Relaxed structures: Au

Films of Au with (110) faces were cut to different thicknesses. Each has the bulk's composition, and bare surfaces. The in-plane lattice was held at the bulk's, and all atoms relaxed.

The (110) surface of Au (Fm-3m), 4.3 Å film, relaxed in PBEsol:
3
Lattice="2.8862 0 0 0 4.0817 0 0 0 15.884" pbc="T T F"
Au 1.443 2.041 6.561
Au 0 0 7.942
Au 1.443 2.041 9.322

The (110) surface of Au (Fm-3m), 7.2 Å film, relaxed in PBEsol:
5
Lattice="2.8862 0 0 0 4.0817 0 0 0 18.7679" pbc="T T F"
Au 1.443 2.041 6.581
Au 0 0 7.866
Au 1.443 2.041 9.384
Au 0 0 10.902
Au 1.443 2.041 12.187

The (110) surface of Au (Fm-3m), 10.1 Å film, relaxed in PBEsol:
7
Lattice="2.8862 0 0 0 4.0817 0 0 0 21.6519" pbc="T T F"
Au 1.443 2.041 6.593
Au 0 0 7.867
Au 1.443 2.041 9.404
Au 0 0 10.826
Au 1.443 2.041 12.248
Au 0 0 13.784
Au 1.443 2.041 15.059

The (110) surface of Au (Fm-3m), 13.0 Å film, relaxed in PBEsol:
9
Lattice="2.8862 0 0 0 4.0817 0 0 0 24.5358" pbc="T T F"
Au 1.443 2.041 6.614
Au 0 0 7.871
Au 1.443 2.041 9.42
Au 0 0 10.821
Au 1.443 2.041 12.268
Au 0 0 13.715
Au 1.443 2.041 15.116
Au 0 0 16.665
Au 1.443 2.041 17.922
